Relaxed structures: Li3BiO4

One point defect at a time was put into Li3BiO4: O vacancy (5-fold site); Li vacancy (site 2 of 3). The perfect cell has 32 atoms. Its lattice was held, and the atoms relaxed.

A neutral O vacancy (5-fold site) in Li3BiO4 (P2/c), 32-atom cell, relaxed in r2SCAN:
31
Lattice="3.5221 0 5.0567 0 6.2692 0 -6.8495 0 4.9597" pbc="T T T"
Li -0.707 3.817 1.117
Bi -0.509 1.003 1.243
O -2.142 0.888 2.462
O 0.52 2.282 2.46
O -2.161 3.9 2.56
Li -3.773 0.955 3.686
Li -3.792 3.582 3.709
Bi -1.016 5.29 3.682
Li -1.324 2.413 3.774
Li 1.314 1.135 3.873
Li 1.33 3.495 3.854
O -5.526 3.954 4.891
O -0.364 0.827 5.037
O 2.29 2.36 5.017
O -0.322 3.873 5.037
O -2.743 5.596 4.97
O -5.625 0.559 5.07
O -3.031 2.317 5.093
O 2.296 5.55 5.208
Li -4.458 5.278 5.995
Bi -2.048 0.932 6.235
Li -4.691 2.691 6.227
Li -1.988 3.839 6.18
Li 0.43 2.568 6.39
Li 0.468 5.221 6.396
O -1.284 2.335 7.521
O -1.261 5.609 7.495
O -3.745 0.637 7.581
O -3.954 4.011 7.582
Li -2.905 2.457 8.705
Bi -2.931 5.331 8.762

A neutral O vacancy (5-fold site) in Li3BiO4 (P2/c), 32-atom cell, relaxed in PBEsol:
31
Lattice="3.5231 0 5.0566 0 6.2669 0 -6.8669 0 4.9704" pbc="T T T"
Li -0.682 3.803 1.127
Bi -0.506 0.99 1.251
O -2.159 0.879 2.468
O 0.521 2.291 2.462
O -2.169 3.898 2.558
Li -3.791 0.96 3.697
Li -3.803 3.596 3.715
Bi -1.041 5.304 3.684
Li -1.322 2.419 3.778
Li 1.324 1.134 3.868
Li 1.328 3.512 3.871
O -5.539 3.943 4.901
O -0.37 0.822 5.033
O 2.287 2.355 5.023
O -0.322 3.875 5.033
O -2.77 5.591 4.976
O -5.63 0.56 5.075
O -3.044 2.324 5.097
O 2.288 5.537 5.205
Li -4.48 5.274 6.013
Bi -2.062 0.93 6.243
Li -4.704 2.678 6.24
Li -1.992 3.841 6.186
Li 0.431 2.56 6.391
Li 0.47 5.226 6.384
O -1.291 2.341 7.527
O -1.267 5.6 7.499
O -3.77 0.643 7.586
O -3.982 4.005 7.594
Li -2.918 2.451 8.721
Bi -2.947 5.328 8.77

A neutral Li vacancy (site 2 of 3) in Li3BiO4 (P2/c), 32-atom cell, spin-polarized, relaxed in r2SCAN:
31
Lattice="3.5221 0 5.0567 0 6.2692 0 -6.8495 0 4.9597" pbc="T T T"
Li -0.363 3.838 1.248
Bi -0.352 0.952 1.259
O -2.054 0.647 2.536
O 0.422 5.595 2.452
O 0.354 2.345 2.582
O -2.176 3.953 2.57
Li -3.843 0.951 3.675
Li 1.395 3.537 3.728
Li 1.347 0.951 3.838
Li -1.248 2.394 3.756
Li -3.891 3.537 3.785
Bi -1.248 5.336 3.756
O -5.596 0.685 4.879
O -2.85 2.345 4.931
O -5.562 3.945 4.866
O -0.319 3.953 4.942
O -0.441 0.647 4.976
O -2.917 5.595 5.061
O 2.286 5.654 5.121
O 2.223 2.346 5.154
Li -4.672 5.053 6.236
Bi -2.143 0.952 6.254
Li 0.513 2.726 6.284
Li -2.133 3.838 6.264
Li 0.513 5.392 6.284
O -1.196 2.346 7.415
O -1.259 5.654 7.448
O -3.749 0.685 7.593
O -3.783 3.945 7.606
Li -2.911 2.447 8.764
Bi -2.911 5.367 8.764

A neutral Li vacancy (site 2 of 3) in Li3BiO4 (P2/c), 32-atom cell, spin-polarized, relaxed in PBEsol:
31
Lattice="3.5231 0 5.0566 0 6.2669 0 -6.8669 0 4.9704" pbc="T T T"
Bi -0.348 0.952 1.262
Li -0.366 3.841 1.252
O -2.069 0.647 2.533
O 0.429 5.584 2.459
O 0.347 2.345 2.591
O -2.19 3.948 2.572
Li -3.854 0.951 3.683
Li 1.395 3.545 3.718
Li 1.346 0.951 3.838
Li -1.254 2.394 3.76
Li -3.902 3.545 3.802
Bi -1.254 5.336 3.76
O -5.602 0.69 4.89
O -2.855 2.345 4.929
O -5.577 3.938 4.883
O -0.318 3.948 4.948
O -0.439 0.647 4.988
O -2.937 5.584 5.061
O 2.279 5.651 5.123
O 2.218 2.352 5.152
Li -4.687 5.046 6.245
Bi -2.16 0.952 6.258
Li 0.508 2.712 6.288
Li -2.142 3.841 6.269
Li 0.508 5.392 6.288
O -1.203 2.352 7.425
O -1.264 5.651 7.454
O -3.772 0.69 7.601
O -3.798 3.938 7.608
Li -2.926 2.444 8.774
Bi -2.926 5.364 8.774
